Relaxed structures: Zn3Ta2O8

In Zn3Ta2O8, one O atom in 16 (site 4 of 4) was replaced by P or S. All runs used one cell of 26 atoms, in which the atoms and the lattice relaxed.

Zn3Ta2O8 (C2/c), relaxed in HSE06:
{"group": "C2/c", "cell": {"a": 8.866, "b": 8.433, "c": 9.544, "beta": 115.69}, "sites": [["O", "8f", 0.0384, 0.1007, 0.1032], ["O", "8f", 0.0517, 0.3618, 0.5884], ["O", "8f", 0.149, 0.1328, 0.8529], ["O", "8f", 0.1986, 0.376, 0.3554], ["Ta", "8f", 0.0797, 0.1417, 0.6263], ["Zn", "4e", 0, 0.2384, 0.25], ["Zn", "8f", 0.159, 0.4793, 0.9971]]}

Zn3Ta2O8 (C2/c), relaxed in r2SCAN+D3(BJ)-ATM:
{"group": "C2/c", "cell": {"a": 8.856, "b": 8.393, "c": 9.478, "beta": 116.22}, "sites": [["O", "8f", 0.0409, 0.1016, 0.1049], ["O", "8f", 0.0562, 0.3646, 0.5914], ["O", "8f", 0.1501, 0.1352, 0.856], ["O", "8f", 0.1964, 0.377, 0.3544], ["Ta", "8f", 0.0817, 0.1427, 0.6274], ["Zn", "4e", 0, 0.2377, 0.25], ["Zn", "8f", 0.1574, 0.477, 0.9945]]}

P substituting for O (site 4 of 4) in Zn3Ta2O8 (C2/c), 1 in 16, spin-polarized, relaxed in HSE06:
26
Lattice="4.5163 -4.2376 -0.0421 4.5993 4.3246 0.085 -4.2509 0.0871 8.649" pbc="T T T"
O 4.633 1.187 0.697
O 4.401 -3.461 0.79
Ta 4.74 3.061 1.011
O 2.027 -1.146 1.05
O 7.234 -1.055 1.324
Zn 3.344 -2.296 2
P 4.73 -0.743 2.865
O -0.026 -1.064 3
Ta 2.614 3.187 3.427
O 2.566 -3.338 3.468
O 2.291 1.387 3.832
Zn 0.953 -0.016 4.365
Zn 3.792 0.304 4.604
O 2.39 -1.072 5.209
Ta 2.573 -2.931 5.448
O 2.443 3.551 5.37
O -0.033 1.195 5.626
O 5.044 1.313 5.69
Zn 1.385 2.318 6.508
O -2.284 1.163 7.42
O 2.774 1.196 7.449
Ta 0.077 -2.932 7.528
O 0.403 3.522 7.741
O 0.26 -1.091 7.889
Zn 1.79 -0.095 8.671
Zn -1.131 0.208 8.661

P substituting for O (site 4 of 4) in Zn3Ta2O8 (C2/c), 1 in 16, spin-polarized, relaxed in PBEsol:
26
Lattice="4.5048 -4.2214 -0.0659 4.5868 4.3076 0.075 -4.2716 0.1025 8.5797" pbc="T T T"
Zn 3.115 0.106 0.007
O 4.617 1.154 0.708
O 4.402 -3.447 0.777
O 2.038 -1.164 1.023
Ta 4.732 3.044 1.003
O 7.207 -1.066 1.265
Zn 3.373 -2.274 1.979
P 4.719 -0.683 2.769
O -0.025 -1.058 2.986
O 2.551 -3.305 3.407
Ta 2.59 3.182 3.386
O 2.242 1.376 3.771
Zn 0.924 -0.006 4.34
Zn 3.766 0.305 4.511
O 2.381 -1.034 5.163
O 2.402 3.547 5.331
Ta 2.543 -2.905 5.389
O -0.046 1.192 5.591
O 5.006 1.332 5.588
Zn 1.347 2.321 6.447
Ta 0.037 -2.91 7.439
O -2.311 1.173 7.383
O 2.716 1.2 7.37
O 0.358 3.518 7.657
O 0.227 -1.058 7.785
Zn 1.749 -0.085 8.577

P substituting for O (site 4 of 4) in Zn3Ta2O8 (C2/c), 1 in 16, spin-polarized, relaxed in r2SCAN:
26
Lattice="4.5106 -4.2282 -0.0558 4.6 4.3225 0.0703 -4.2752 0.0839 8.5874" pbc="T T T"
Zn 3.122 0.128 0.015
O 4.643 1.176 0.681
O 4.398 -3.448 0.781
O 2.035 -1.146 1.026
Ta 4.744 3.055 0.987
O 7.222 -1.06 1.272
Zn 3.344 -2.289 1.981
P 4.716 -0.744 2.827
O -0.027 -1.071 2.987
O 2.541 -3.327 3.42
Ta 2.602 3.177 3.39
O 2.27 1.37 3.785
Zn 0.935 -0.017 4.336
Zn 3.774 0.296 4.547
O 2.38 -1.049 5.183
O 2.441 3.545 5.336
Ta 2.555 -2.916 5.403
O -0.041 1.193 5.584
O 5.023 1.329 5.603
Zn 1.362 2.32 6.444
O -2.307 1.172 7.387
O 2.734 1.195 7.369
Ta 0.038 -2.918 7.455
O 0.369 3.518 7.653
O 0.223 -1.07 7.801
Zn 1.764 -0.101 8.572

P substituting for O (site 4 of 4) in Zn3Ta2O8 (C2/c), 1 in 16, spin-polarized, relaxed in r2SCAN+D3(BJ)-ATM:
26
Lattice="4.5028 -4.2177 -0.0598 4.5962 4.3161 0.0663 -4.2771 0.0824 8.5536" pbc="T T T"
Zn 3.121 0.135 0.021
O 4.647 1.171 0.678
O 4.395 -3.438 0.779
O 2.033 -1.142 1.019
Ta 4.741 3.049 0.981
O 7.212 -1.063 1.253
Zn 3.34 -2.282 1.971
P 4.706 -0.731 2.805
O -0.03 -1.076 2.979
O 2.53 -3.318 3.399
Ta 2.594 3.168 3.371
O 2.254 1.364 3.761
Zn 0.926 -0.022 4.323
Zn 3.762 0.299 4.525
O 2.377 -1.04 5.167
O 2.441 3.537 5.316
Ta 2.546 -2.908 5.379
O -0.045 1.188 5.565
O 5.015 1.336 5.567
Zn 1.355 2.317 6.414
O 2.724 1.193 7.33
Ta 0.029 -2.909 7.421
O -2.313 1.175 7.365
O 0.357 3.512 7.614
O 0.209 -1.061 7.759
Zn 1.757 -0.106 8.522

S substituting for O (site 4 of 4) in Zn3Ta2O8 (C2/c), 1 in 16, relaxed in HSE06:
26
Lattice="4.4927 -4.2673 -0.0125 4.5526 4.3301 0.0432 -4.2294 0.0268 8.6137" pbc="T T T"
Zn 5.979 -0.162 0.042
Zn 3.089 0.13 0.034
O 4.601 1.262 0.564
O 4.369 -3.465 0.839
Ta 4.698 3.09 0.98
O 2.035 -1.126 1.13
O 7.163 -1.099 1.308
Zn 3.322 -2.332 2.073
S 4.708 -0.721 2.776
O -0.07 -1.127 3.022
Ta 2.525 3.115 3.357
O 2.56 -3.422 3.48
O 2.291 1.3 3.754
Zn 0.944 -0.085 4.354
Zn 3.771 0.208 4.561
O 2.399 -1.152 5.164
O 2.373 3.498 5.293
Ta 2.56 -3.014 5.44
O -0.029 1.123 5.604
O 4.989 1.242 5.635
Zn 1.364 2.263 6.484
O -2.271 1.126 7.385
O 2.738 1.13 7.401
Ta 0.082 -3.001 7.527
O 0.405 3.515 7.676
O 0.24 -1.159 7.879

S substituting for O (site 4 of 4) in Zn3Ta2O8 (C2/c), 1 in 16, relaxed in PBEsol:
26
Lattice="4.4748 -4.2585 -0.0277 4.54 4.3273 0.0251 -4.2465 0.0218 8.5497" pbc="T T T"
Zn 5.959 -0.146 0.011
Zn 3.083 0.119 0.036
O 4.583 1.252 0.548
O 4.358 -3.455 0.832
Ta 4.685 3.09 0.955
O 2.041 -1.135 1.109
O 7.124 -1.094 1.253
Zn 3.318 -2.332 2.057
S 4.679 -0.71 2.717
O -0.067 -1.13 3.007
Ta 2.508 3.104 3.315
O 2.525 -3.416 3.43
O 2.261 1.28 3.696
Zn 0.925 -0.081 4.322
Zn 3.744 0.192 4.495
O 2.378 -1.134 5.128
O 2.345 3.492 5.25
Ta 2.527 -3.007 5.39
O 4.949 1.254 5.54
O -0.037 1.117 5.559
Zn 1.332 2.266 6.417
O 2.684 1.13 7.321
O -2.291 1.122 7.351
Ta 0.046 -2.992 7.453
O 0.365 3.512 7.582
O 0.212 -1.142 7.789

S substituting for O (site 4 of 4) in Zn3Ta2O8 (C2/c), 1 in 16, relaxed in r2SCAN:
26
Lattice="4.4841 -4.2603 -0.0261 4.5548 4.3348 0.0238 -4.2574 0.0163 8.5514" pbc="T T T"
Zn 3.093 0.137 0.045
O 4.615 1.259 0.537
O 4.365 -3.454 0.832
Ta 4.7 3.091 0.951
O 2.039 -1.123 1.109
O 7.145 -1.098 1.249
Zn 3.308 -2.334 2.049
S 4.681 -0.724 2.74
O -0.077 -1.142 3.009
Ta 2.508 3.104 3.313
O 2.531 -3.419 3.433
O 2.267 1.283 3.701
Zn 0.925 -0.091 4.32
Zn 3.747 0.204 4.514
O 2.385 -1.137 5.134
O 2.369 3.492 5.252
Ta 2.541 -3.007 5.393
O 4.968 1.26 5.545
O -0.036 1.115 5.562
Zn 1.341 2.268 6.414
O 2.701 1.129 7.313
O -2.294 1.128 7.352
Ta 0.046 -2.991 7.456
O 0.368 3.513 7.582
O 0.201 -1.144 7.792
Zn 1.724 -0.138 8.543

S substituting for O (site 4 of 4) in Zn3Ta2O8 (C2/c), 1 in 16, relaxed in r2SCAN+D3(BJ)-ATM:
26
Lattice="4.4754 -4.2515 -0.03 4.5507 4.3309 0.018 -4.2606 0.0123 8.5166" pbc="T T T"
Zn 3.092 0.144 0.053
O 4.619 1.258 0.527
O 4.36 -3.444 0.829
Ta 4.695 3.089 0.942
O 2.036 -1.117 1.105
O 7.132 -1.099 1.228
Zn 3.301 -2.329 2.04
S 4.668 -0.716 2.718
O -0.081 -1.15 2.999
Ta 2.499 3.096 3.293
O 2.517 -3.415 3.412
O 2.251 1.275 3.675
Zn 0.916 -0.097 4.305
Zn 3.733 0.205 4.491
O 2.38 -1.132 5.117
O 2.368 3.486 5.23
Ta 2.53 -3.002 5.369
O -0.04 1.109 5.54
O 4.958 1.267 5.506
Zn 1.333 2.265 6.382
O -2.3 1.129 7.33
O 2.69 1.126 7.269
Ta 0.036 -2.985 7.422
O 0.355 3.508 7.539
O 0.185 -1.137 7.749
Zn 1.716 -0.142 8.488
